Relaxed structures: ZnSiPAs

In ZnSiPAs, every As atom was replaced by Sb or Bi. Each began in the structure of ZnSiPAs, and the atoms and the lattice relaxed within its symmetry.

ZnSiPAs (Cc), relaxed in PBEsol (VASP):
{"group": "Cc", "cell": {"a": 7.742, "b": 7.742, "c": 6.564, "beta": 125.62}, "sites": [["As", "4a", 0.3605, 0.3708, 0.7503], ["P", "4a", 0.3726, 0.1166, 0.2496], ["Si", "4a", 0.4854, 0.1194, 0], ["Zn", "4a", 0, 0.1345, 0.0001]]}

ZnSiPAs (Cc), relaxed in PBEsol+D3(BJ) (GPAW):
{"group": "Cc", "cell": {"a": 7.669, "b": 7.67, "c": 6.506, "beta": 125.61}, "sites": [["As", "4a", 0.3611, 0.3716, 0.7503], ["P", "4a", 0.372, 0.1171, 0.2496], ["Si", "4a", 0.4855, 0.1197, 0.9999], ["Zn", "4a", 0.4999, 0.3654, 0.5001]]}

ZnSiPAs (Cc), relaxed in HSE06 (VASP):
{"group": "Cc", "cell": {"a": 7.791, "b": 7.791, "c": 6.578, "beta": 125.78}, "sites": [["As", "4a", 0.3579, 0.3679, 0.7502], ["P", "4a", 0.3754, 0.1143, 0.2497], ["Si", "4a", 0.4858, 0.1194, 0], ["Zn", "4a", 0.4994, 0.3666, 0.5001]]}

ZnSiPSb (Cc), relaxed in PBEsol (VASP):
{"group": "Cc", "cell": {"a": 8.064, "b": 8.066, "c": 6.772, "beta": 125.15}, "sites": [["P", "4a", 0.3696, 0.1176, 0.2502], ["Sb", "4a", 0.3621, 0.3742, 0.7496], ["Si", "4a", 0.4724, 0.1069, 0.0003], ["Zn", "4a", 0.0144, 0.1485, 0.9999]]}

ZnSiPBi (Cc), relaxed in PBEsol+D3(BJ) (GPAW):
{"group": "Cc", "cell": {"a": 8.117, "b": 8.138, "c": 6.767, "beta": 125.21}, "sites": [["Bi", "4a", 0.3641, 0.3811, 0.7508], ["P", "4a", 0.3663, 0.1144, 0.2485], ["Si", "4a", 0.4672, 0.1063, 0.9992], ["Zn", "4a", 0.0208, 0.1619, 0.0015]]}

ZnSiPBi (Cc), relaxed in r2SCAN (GPAW):
{"group": "Cc", "cell": {"a": 8.238, "b": 8.263, "c": 6.876, "beta": 125.25}, "sites": [["Bi", "4a", 0.363, 0.3779, 0.7506], ["P", "4a", 0.3679, 0.115, 0.2489], ["Si", "4a", 0.4672, 0.1049, 0.9993], ["Zn", "4a", 0.0204, 0.1595, 0.0011]]}

ZnSiPBi (Cc), relaxed in HSE06 (VASP):
{"group": "Cc", "cell": {"a": 8.269, "b": 8.289, "c": 6.86, "beta": 125.22}, "sites": [["Bi", "4a", 0.3606, 0.3765, 0.7507], ["P", "4a", 0.3696, 0.1122, 0.2487], ["Si", "4a", 0.468, 0.1053, 0.9995], ["Zn", "4a", 0.0204, 0.1594, 0.0011]]}

ZnSiPSb (Cc), held on the lattice of ZnSiPAs, relaxed in PBEsol (VASP):
{"group": "Cc", "cell": {"a": 7.742, "b": 7.742, "c": 6.564, "beta": 125.62}, "sites": [["P", "4a", 0.3677, 0.1158, 0.2488], ["Sb", "4a", 0.3656, 0.3786, 0.7508], ["Si", "4a", 0.4717, 0.1087, 0.0004], ["Zn", "4a", 0.0136, 0.1531, 0]]}

ZnSiPSb (Cc), held on the lattice of ZnSiPAs, relaxed in HSE06 (VASP):
{"group": "Cc", "cell": {"a": 7.792, "b": 7.792, "c": 6.578, "beta": 125.78}, "sites": [["P", "4a", 0.3702, 0.1151, 0.249], ["Sb", "4a", 0.3632, 0.3747, 0.7507], ["Si", "4a", 0.4723, 0.1076, 0.0006], ["Zn", "4a", 0.0128, 0.1501, 0.9997]]}
